Crystal record: La3Sc3As2S (Cm)

La3Sc3As2S was built from Sc6As2S (C2/m) by replacing 50% of the Sc by La in an ordered pattern.

The geometry is from r2SCAN (500 eV cutoff) under symmetry constraints. Values from the hybrid HSE06, PBEsol and the machine-learned potential SevenNet-l3i5 follow a separate relaxation.

Computing times, on virtual CPUs of a shared AMD EPYC server
Method | k-points | One run
r2SCAN | 9×9×4 | 3.6 min on 2 CPUs
PBEsol | 9×9×4 | 3.4 min on 1 CPU
r2SCAN+rVV10 | 9×9×4 | 2 min on 2 CPUs
HSE06 | 9×9×4 | 3.6 min on 12 CPUs
SevenNet-l3i5 | n/a | under 1 s on 1 CPU
One run is the wall time to compute the 9-atom cell from scratch, at fixed geometry with those k-points, plus any analysis of its bands, orbitals and charges, which differs between methods.

The formation energy's elemental references include the S8 molecule. HSE06 tends to make a metal's bands too wide and its moments too large, so a GGA is often nearer to measurement. The density of states is a broadened average over interpolated bands, and can be 20% or more from the value at the Fermi level itself.

Property | r2SCAN | HSE06 | PBEsol | SevenNet-l3i5
Formation energy (eV/atom) | −1.227 | −1.214 | −1.093 | −1.073
Volume per atom (Å³) | 25.85 | 25.79 | 24.60 | 25.25
Bulk modulus (GPa) | 60 | n/a | 61 | 54
Density of states within 0.4 eV of E_F (states/eV per atom) | 1.00 | 0.71 | 1.14 | n/a
Shear modulus (GPa) | 35 | n/a | 32 | 18
Debye temperature from elasticity (K) | 289 | n/a | 274 | 209

It has no band gap in r2SCAN, and the states at the Fermi level are mainly Sc d and La d. It has none in HSE06 either.

At 0 K, PBEsol finds no imaginary vibration at the zone centre.

Monoclinic, Cm (No. 8), with a = 11.585 Å, b = 3.998 Å, c = 10.080 Å, β = 94.6°
S 2a (0.0359, 0, 0.9955)
La 2a (0.9320, 0, 0.2609), 2a (0.0602, 0, 0.7066), 2a (0.3466, 0, 0.9312)
Sc 2a (0.6422, 0, 0.1153), 2a (0.6348, 0, 0.4485), 2a (0.3529, 0, 0.5467)
As 2a (0.7720, 0, 0.6981), 2a (0.2234, 0, 0.2972)